Relaxed structures: Hf4GaC2Se

One point defect at a time was put into Hf4GaC2Se: C vacancy; Hf vacancy (site 1 of 2). The perfect cell has 32 atoms. Its lattice was held, and the atoms relaxed.

Hf4GaC2Se (P-6m2), relaxed in PBEsol:
{"group": "P-6m2", "cell": {"a": 3.324, "c": 13.117}, "sites": [["C", "2i", "2/3", "1/3", 0.2603], ["Ga", "1a", 0, 0, 0], ["Hf", "2g", 0, 0, 0.3531], ["Hf", "2h", "1/3", "2/3", 0.1682], ["Se", "1d", "1/3", "2/3", 0.5]]}

Hf4GaC2Se (P-6m2), relaxed in r2SCAN+D3(BJ)-ATM:
{"group": "P-6m2", "cell": {"a": 3.346, "c": 13.13}, "sites": [["C", "2i", "2/3", "1/3", 0.2606], ["Ga", "1a", 0, 0, 0], ["Hf", "2g", 0, 0, 0.3525], ["Hf", "2h", "1/3", "2/3", 0.1676], ["Se", "1d", "1/3", "2/3", 0.5]]}

A neutral C vacancy in Hf4GaC2Se (P-6m2), 32-atom cell, relaxed in r2SCAN:
{"group": "P3m1", "cell": {"a": 6.711, "c": 13.165}, "sites": [["C", "1a", 0, 0, 0.7392], ["C", "3d", 0.0002, 0.5001, 0.74], ["C", "3d", 0.001, 0.5005, 0.2601], ["Ga", "1c", "2/3", "1/3", 0.9985], ["Ga", "3d", 0.1636, 0.3272, 0.0003], ["Hf", "1b", "1/3", "2/3", 0.1671], ["Hf", "1b", "1/3", "2/3", 0.8331], ["Hf", "1c", "2/3", "1/3", 0.3524], ["Hf", "1c", "2/3", "1/3", 0.6487], ["Hf", "3d", 0.1663, 0.3326, 0.6478], ["Hf", "3d", 0.1706, 0.3413, 0.354], ["Hf", "3d", 0.3328, 0.1664, 0.8328], ["Hf", "3d", 0.3461, 0.1731, 0.1656], ["Se", "1b", "1/3", "2/3", 0.4972], ["Se", "3d", 0.3334, 0.1667, 0.5005]]}

A neutral C vacancy in Hf4GaC2Se (P-6m2), 32-atom cell, relaxed in PBEsol:
{"group": "P3m1", "cell": {"a": 6.649, "c": 13.117}, "sites": [["C", "1a", 0, 0, 0.7397], ["C", "3d", 0.0002, 0.5001, 0.7404], ["C", "3d", 0.0009, 0.5005, 0.2597], ["Ga", "1c", "2/3", "1/3", 0.9989], ["Ga", "3d", 0.1643, 0.3287, 0.0003], ["Hf", "1b", "1/3", "2/3", 0.1674], ["Hf", "1b", "1/3", "2/3", 0.8328], ["Hf", "1c", "2/3", "1/3", 0.3531], ["Hf", "1c", "2/3", "1/3", 0.6478], ["Hf", "3d", 0.1663, 0.3327, 0.6471], ["Hf", "3d", 0.1707, 0.3414, 0.3546], ["Hf", "3d", 0.3328, 0.1664, 0.8324], ["Hf", "3d", 0.345, 0.1725, 0.166], ["Se", "1b", "1/3", "2/3", 0.4974], ["Se", "3d", 0.3332, 0.1666, 0.5003]]}

A neutral C vacancy in Hf4GaC2Se (P-6m2), 32-atom cell, relaxed in r2SCAN+D3(BJ)-ATM:
{"group": "P3m1", "cell": {"a": 6.693, "c": 13.13}, "sites": [["C", "1b", "1/3", "2/3", 0.7393], ["C", "3d", 0.3336, 0.1668, 0.7402], ["C", "3d", 0.3344, 0.1672, 0.2599], ["Ga", "1a", 0, 0, 0.9985], ["Ga", "3d", 0.0066, 0.5033, 0.0003], ["Hf", "1a", 0, 0, 0.3525], ["Hf", "1a", 0, 0, 0.6485], ["Hf", "1c", "2/3", "1/3", 0.1668], ["Hf", "1c", "2/3", "1/3", 0.8335], ["Hf", "3d", 0.0006, 0.5003, 0.6477], ["Hf", "3d", 0.1605, 0.321, 0.1653], ["Hf", "3d", 0.1669, 0.3339, 0.8331], ["Hf", "3d", 0.5038, 0.0075, 0.3541], ["Se", "1c", "2/3", "1/3", 0.4973], ["Se", "3d", 0.1667, 0.3333, 0.5005]]}

A neutral Hf vacancy (site 1 of 2) in Hf4GaC2Se (P-6m2), 32-atom cell, relaxed in r2SCAN:
{"group": "P3m1", "cell": {"a": 6.711, "c": 13.165}, "sites": [["C", "1b", "1/3", "2/3", 0.2657], ["C", "1b", "1/3", "2/3", 0.7377], ["C", "3d", 0.335, 0.1675, 0.739], ["C", "3d", 0.3514, 0.1757, 0.2559], ["Ga", "1a", 0, 0, 0.0016], ["Ga", "3d", 0.0336, 0.5168, 0.0006], ["Hf", "1a", 0, 0, 0.6447], ["Hf", "1c", "2/3", "1/3", 0.1582], ["Hf", "1c", "2/3", "1/3", 0.8359], ["Hf", "3d", 0.0037, 0.5019, 0.6457], ["Hf", "3d", 0.1625, 0.3251, 0.1739], ["Hf", "3d", 0.1665, 0.333, 0.8319], ["Hf", "3d", 0.5034, 0.0067, 0.3521], ["Se", "1c", "2/3", "1/3", 0.4993], ["Se", "3d", 0.164, 0.328, 0.5022]]}

A neutral Hf vacancy (site 1 of 2) in Hf4GaC2Se (P-6m2), 32-atom cell, relaxed in PBEsol:
{"group": "P3m1", "cell": {"a": 6.649, "c": 13.117}, "sites": [["C", "1b", "1/3", "2/3", 0.2648], ["C", "1b", "1/3", "2/3", 0.7381], ["C", "3d", 0.3349, 0.1675, 0.7392], ["C", "3d", 0.3497, 0.1749, 0.2566], ["Ga", "1a", 0, 0, 0.0017], ["Ga", "3d", 0.0296, 0.5148, 0.0005], ["Hf", "1a", 0, 0, 0.6445], ["Hf", "1c", "2/3", "1/3", 0.16], ["Hf", "1c", "2/3", "1/3", 0.8349], ["Hf", "3d", 0.0036, 0.5018, 0.6448], ["Hf", "3d", 0.1627, 0.3255, 0.1742], ["Hf", "3d", 0.1666, 0.3332, 0.8314], ["Hf", "3d", 0.5028, 0.0057, 0.3532], ["Se", "1c", "2/3", "1/3", 0.4995], ["Se", "3d", 0.1632, 0.3265, 0.5013]]}

A neutral Hf vacancy (site 1 of 2) in Hf4GaC2Se (P-6m2), 32-atom cell, relaxed in r2SCAN+D3(BJ)-ATM:
{"group": "P3m1", "cell": {"a": 6.693, "c": 13.13}, "sites": [["C", "1b", "1/3", "2/3", 0.2656], ["C", "1b", "1/3", "2/3", 0.7378], ["C", "3d", 0.335, 0.1675, 0.7391], ["C", "3d", 0.351, 0.1755, 0.256], ["Ga", "1a", 0, 0, 0.0016], ["Ga", "3d", 0.0334, 0.5167, 0.0006], ["Hf", "1a", 0, 0, 0.6447], ["Hf", "1c", "2/3", "1/3", 0.1581], ["Hf", "1c", "2/3", "1/3", 0.8363], ["Hf", "3d", 0.0036, 0.5018, 0.6455], ["Hf", "3d", 0.1626, 0.3251, 0.1736], ["Hf", "3d", 0.1665, 0.333, 0.8321], ["Hf", "3d", 0.5033, 0.0066, 0.3523], ["Se", "1c", "2/3", "1/3", 0.4994], ["Se", "3d", 0.1638, 0.3276, 0.5019]]}
